Hexagonal Hf4AlB2Te from first principles

This crystal was built from Hf4AlC2Te (P-6m2) by replacing C by B.

Method
The geometry is from r2SCAN (our DFT code, 500 eV cutoff) under symmetry constraints. Single-point runs followed with the hybrid HSE06 (our DFT code). Values from PBEsol (our DFT code) and the machine-learned potential MACE-MPA-0 follow a separate relaxation.

Computing times, on virtual CPUs of a shared AMD EPYC server
Method | k-points | One run
r2SCAN (our DFT code) | 12×12×3 | 1.7 min on 1 CPU
PBEsol (our DFT code) | 12×12×3 | 42 s on 1 CPU
LAK (VASP) | 12×12×3 | not given
TM (VASP) | 12×12×3 | not given
HSE06 (our DFT code) | 10×10×3 | 46 s on 8 CPUs
MACE-MPA-0 | n/a | under 1 s on 1 CPU
One run is the wall time to compute the 8-atom cell from scratch, at fixed geometry with those k-points, plus any analysis of its bands, orbitals and charges, which differs between methods.

HSE06 tends to make a metal's bands too wide and its moments too large, so a GGA is often nearer to measurement. The density of states is a broadened average over interpolated bands, and can be 20% or more from the value at the Fermi level itself.

Structure
The crystal is hexagonal (P-6m2). Its primitive cell in fractional coordinates:
a, b, c = 3.497, 3.497, 13.824 Å; α, β, γ = 90°, 90°, 120°
B 0.6667 0.3333 0.2569
B 0.6667 0.3333 0.7431
Al 0 0 0
Te 0.3333 0.6667 0.5
Hf 0 0 0.345
Hf 0 0 0.655
Hf 0.3333 0.6667 0.1633
Hf 0.3333 0.6667 0.8367

Stability
At 0 K, PBEsol finds an imaginary vibration in a supercell of 400 atoms, which may only come from too few k-points.

Properties
Property | r2SCAN | HSE06 | PBEsol | MACE-MPA-0
Formation energy (eV/atom) | −0.611 | n/a | −0.565 | −0.606
Volume per atom (Å³) | 18.30 | n/a | 17.83 | 18.25
Bulk modulus (GPa) | n/a | n/a | 120 | 137
Density of states at E_F (states/eV per atom) | 0.42 | 0.33 | 0.54 | n/a
Shear modulus (GPa) | n/a | n/a | 79 | 73
Debye temperature from elasticity (K) | n/a | n/a | 349 | 338
Highest phonon at Γ (cm⁻¹) | n/a | n/a | 548 | 424

It has no band gap in r2SCAN, and the states at the Fermi level are mainly Hf d. It has none in HSE06 either.